YErV2O8 (I-4)

The starting structure is that of YVO4 (I4_1/a), with 1/2 of the Y replaced by Er in one ordered arrangement.

How was it computed?
The geometry is from PBEsol (VASP, 520 eV cutoff) under symmetry constraints. Values from the machine-learned potential MACE-MPA-0+D3(BJ) follow a separate relaxation.

Computing times, on virtual CPUs of a shared server
Method | k-points | One run
PBEsol (VASP) | 5×5×5 | 6 min on 16 CPUs
TPSS (VASP) | 5×5×5 | 26 min on 6 CPUs
MACE-MPA-0+D3(BJ) | n/a | under 1 s on 1 CPU
One run is the wall time to compute the 12-atom cell from scratch, at fixed geometry with those k-points, plus any analysis of its bands, orbitals and charges, which differs between methods.

PBEsol: Without U the 4f levels lie too near the Fermi level. The spins were started parallel, and another order may lie lower.

Where are the atoms?
data_YErV2O8
_symmetry_space_group_name_H-M 'I-4'
_symmetry_Int_Tables_number 82
_cell_length_a 5.005
_cell_length_b 5.005
_cell_length_c 11.076
_cell_angle_alpha 90
_cell_angle_beta 90
_cell_angle_gamma 90
loop_
_atom_site_label
_atom_site_fract_x
_atom_site_fract_y
_atom_site_fract_z
O1 0.2546 0.3538 0.1681
O2 0.7459 0.1477 0.0817
V1 0 0.5 0.25
V2 0 0 0
Y1 0.5 0 0.25
Er1 0 0 0.5

Y has 8 O at 2.34 to 2.35 Å; Er has 8 O at 2.33 to 2.35 Å; V has 4 O at 1.73 Å.

What does the calculation predict?
Property | Method and value
Band gap (eV) | PBEsol gives 0.64
Formation energy (eV/atom) | PBEsol gives −3.038
Spin moment per atom (μB) | PBEsol gives 0.25
Volume per atom (Å³) | PBEsol gives 11.56, MACE-MPA-0+D3(BJ) gives 11.99
Bulk modulus (GPa) | MACE-MPA-0+D3(BJ) gives 146

In PBEsol the valence edge is mainly Er f; the conduction edge is mainly Er f.

What is known of its stability?
At 0 K, MACE-MPA-0+D3(BJ) finds no imaginary vibration in a supercell of 48 atoms.